Relaxed structures: SrYCr2O8

In SrYCr2O8, one Cr atom in 6 (site 2 of 2) was replaced by Mn or Co. All runs used one cell of 36 atoms, in which the atoms and the lattice relaxed.

SrYCr2O8 (I-4m2), spin-polarized, relaxed in r2SCAN:
{"group": "I-4m2", "cell": {"a": 7.305, "c": 6.311}, "sites": [["Cr", "2b", 0, 0, 0.5], ["Cr", "2d", 0, 0.5, 0.75], ["O", "8i", 0, 0.1849, 0.3441], ["O", "8i", 0, 0.3278, 0.9221], ["Sr", "2a", 0, 0, 0], ["Y", "2c", 0, 0.5, 0.25]]}

SrYCr2O8 (I-4m2), spin-polarized, relaxed in r2SCAN+rVV10:
{"group": "I-4m2", "cell": {"a": 7.27, "c": 6.298}, "sites": [["Cr", "2b", 0, 0, 0.5], ["Cr", "2d", 0, 0.5, 0.75], ["O", "8i", 0, 0.1856, 0.3439], ["O", "8i", 0, 0.3271, 0.9223], ["Sr", "2a", 0, 0, 0], ["Y", "2c", 0, 0.5, 0.25]]}

Mn substituting for Cr (site 2 of 2) in SrYCr2O8 (I-4m2), 1 in 6, spin-polarized, relaxed in r2SCAN:
{"group": "I-4m2", "cell": {"a": 7.314, "c": 18.91}, "sites": [["Cr", "2d", 0, 0.5, 0.75], ["Cr", "4e", 0, 0, 0.1671], ["Cr", "4f", 0, 0.5, 0.0835], ["Mn", "2b", 0, 0, 0.5], ["O", "8i", 0, 0.172, 0.8902], ["O", "8i", 0, 0.172, 0.5592], ["O", "8i", 0, 0.1722, 0.224], ["O", "8i", 0, 0.3147, 0.032], ["O", "8i", 0, 0.3167, 0.6982], ["O", "8i", 0, 0.317, 0.3643], ["Sr", "2c", 0, 0.5, 0.25], ["Sr", "4f", 0, 0.5, 0.5826], ["Y", "2a", 0, 0, 0], ["Y", "4e", 0, 0, 0.3366]]}

Mn substituting for Cr (site 2 of 2) in SrYCr2O8 (I-4m2), 1 in 6, spin-polarized, relaxed in PBEsol:
{"group": "I-4m2", "cell": {"a": 7.29, "c": 18.778}, "sites": [["Cr", "2d", 0, 0.5, 0.75], ["Cr", "4e", 0, 0, 0.167], ["Cr", "4f", 0, 0.5, 0.0835], ["Mn", "2b", 0, 0, 0.5], ["O", "8i", 0, 0.1723, 0.5597], ["O", "8i", 0, 0.1724, 0.8909], ["O", "8i", 0, 0.1732, 0.2242], ["O", "8i", 0, 0.3145, 0.0316], ["O", "8i", 0, 0.3152, 0.698], ["O", "8i", 0, 0.3164, 0.364], ["Sr", "2c", 0, 0.5, 0.25], ["Sr", "4f", 0, 0.5, 0.5828], ["Y", "2a", 0, 0, 0], ["Y", "4e", 0, 0, 0.3362]]}

Mn substituting for Cr (site 2 of 2) in SrYCr2O8 (I-4m2), 1 in 6, spin-polarized, relaxed in r2SCAN+rVV10:
{"group": "I-4m2", "cell": {"a": 7.278, "c": 18.878}, "sites": [["Cr", "2d", 0, 0.5, 0.75], ["Cr", "4e", 0, 0, 0.1672], ["Cr", "4f", 0, 0.5, 0.0834], ["Mn", "2b", 0, 0, 0.5], ["O", "8i", 0, 0.1728, 0.89], ["O", "8i", 0, 0.1728, 0.5592], ["O", "8i", 0, 0.173, 0.224], ["O", "8i", 0, 0.3138, 0.0319], ["O", "8i", 0, 0.3158, 0.6981], ["O", "8i", 0, 0.3164, 0.3642], ["Sr", "2c", 0, 0.5, 0.25], ["Sr", "4f", 0, 0.5, 0.5826], ["Y", "2a", 0, 0, 0], ["Y", "4e", 0, 0, 0.3364]]}

Co substituting for Cr (site 2 of 2) in SrYCr2O8 (I-4m2), 1 in 6, spin-polarized, relaxed in r2SCAN:
{"group": "I-4m2", "cell": {"a": 7.345, "c": 19.012}, "sites": [["Co", "2b", 0, 0, 0.5], ["Cr", "2d", 0, 0.5, 0.75], ["Cr", "4e", 0, 0, 0.1667], ["Cr", "4f", 0, 0.5, 0.0833], ["O", "8i", 0, 0.1706, 0.8902], ["O", "8i", 0, 0.1729, 0.2216], ["O", "8i", 0, 0.1764, 0.5646], ["O", "8i", 0, 0.3159, 0.0324], ["O", "8i", 0, 0.3179, 0.6997], ["O", "8i", 0, 0.321, 0.3642], ["Sr", "2c", 0, 0.5, 0.25], ["Sr", "4f", 0, 0.5, 0.5834], ["Y", "2a", 0, 0, 0], ["Y", "4e", 0, 0, 0.3418]]}

Co substituting for Cr (site 2 of 2) in SrYCr2O8 (I-4m2), 1 in 6, spin-polarized, relaxed in PBEsol (doubtful):
{"group": "I-4m2", "cell": {"a": 7.32, "c": 18.876}, "sites": [["Co", "2b", 0, 0, 0.5], ["Cr", "2d", 0, 0.5, 0.75], ["Cr", "4e", 0, 0, 0.1667], ["Cr", "4f", 0, 0.5, 0.0831], ["O", "8i", 0, 0.1711, 0.8908], ["O", "8i", 0, 0.1738, 0.2219], ["O", "8i", 0, 0.1766, 0.5653], ["O", "8i", 0, 0.3151, 0.0319], ["O", "8i", 0, 0.3166, 0.6993], ["O", "8i", 0, 0.32, 0.3641], ["Sr", "2c", 0, 0.5, 0.25], ["Sr", "4f", 0, 0.5, 0.5836], ["Y", "2a", 0, 0, 0], ["Y", "4e", 0, 0, 0.3415]]}

Co substituting for Cr (site 2 of 2) in SrYCr2O8 (I-4m2), 1 in 6, spin-polarized, relaxed in r2SCAN+rVV10:
{"group": "I-4m2", "cell": {"a": 7.309, "c": 18.965}, "sites": [["Co", "2b", 0, 0, 0.5], ["Cr", "2d", 0, 0.5, 0.75], ["Cr", "4e", 0, 0, 0.167], ["Cr", "4f", 0, 0.5, 0.0832], ["O", "8i", 0, 0.1714, 0.89], ["O", "8i", 0, 0.1735, 0.222], ["O", "8i", 0, 0.177, 0.5645], ["O", "8i", 0, 0.315, 0.0323], ["O", "8i", 0, 0.3169, 0.6997], ["O", "8i", 0, 0.3202, 0.3641], ["Sr", "2c", 0, 0.5, 0.25], ["Sr", "4f", 0, 0.5, 0.5834], ["Y", "2a", 0, 0, 0], ["Y", "4e", 0, 0, 0.3414]]}
